Relaxed structures: Fe3Al2

Films of Fe3Al2 with (010) faces were cut to different thicknesses. Each has the bulk's composition, and bare surfaces. The in-plane lattice was held at the bulk's, and all atoms relaxed.

The (010) surface of Fe3Al2 (Fdd2), 6.1 Å film, spin-polarized, relaxed in PBEsol:
10
Lattice="4.8596 -0.0003 0 -2.1818 4.0556 0 0 0 18.4967" pbc="T T F"
Al 0.344 3.879 6.639
Fe -2.086 3.878 7.129
Fe -0.996 1.85 7.94
Al 1.434 1.851 8.053
Fe 0.343 3.878 9.132
Fe 2.772 3.878 9.365
Al -0.996 1.851 10.443
Fe 1.434 1.85 10.557
Fe 0.344 3.878 11.367
Al -2.086 3.879 11.858

The (010) surface of Fe3Al2 (Fdd2), 9.2 Å film, spin-polarized, relaxed in PBEsol:
15
Lattice="4.8596 -0.0003 0 -2.1818 4.0556 0 0 0 21.5619" pbc="T T F"
Al 3.547 0.219 6.94
Fe 1.113 0.296 6.919
Fe -0.191 2.337 7.842
Al 2.184 2.128 8.266
Fe 0.47 0.244 9.07
Fe 0.728 4.006 9.453
Al -0.856 2.165 10.174
Fe 1.5 1.729 10.781
Al 2.434 3.935 11.388
Fe 0.024 3.628 12.109
Fe 3.306 1.77 12.491
Al 0.79 1.378 13.296
Fe 1.924 3.474 13.72
Fe 2.909 1.262 14.643
Al -0.55 3.243 14.622

The (010) surface of Fe3Al2 (Fdd2), 12.3 Å film, spin-polarized, relaxed in PBEsol:
20
Lattice="4.8596 -0.0003 0 -2.1818 4.0556 0 0 0 24.627" pbc="T T F"
Al 1.003 3.997 6.931
Fe -1.433 3.935 7.123
Fe -0.5 1.941 8.015
Al 1.897 1.879 8.18
Fe -2.102 3.981 9.282
Fe 0.328 3.775 9.411
Al 3.513 1.887 10.36
Fe 1.066 1.722 10.552
Al 2.01 3.76 11.648
Fe -0.414 3.795 11.768
Fe 3.107 1.767 12.86
Al 0.671 1.733 12.979
Fe 2.405 3.75 14.075
Al -0.008 3.915 14.267
Fe 3.848 1.747 15.216
Fe 1.419 1.953 15.345
Al -1.624 3.907 16.447
Fe 0.839 3.969 16.612
Fe 2.088 1.907 17.504
Al -0.336 1.969 17.696
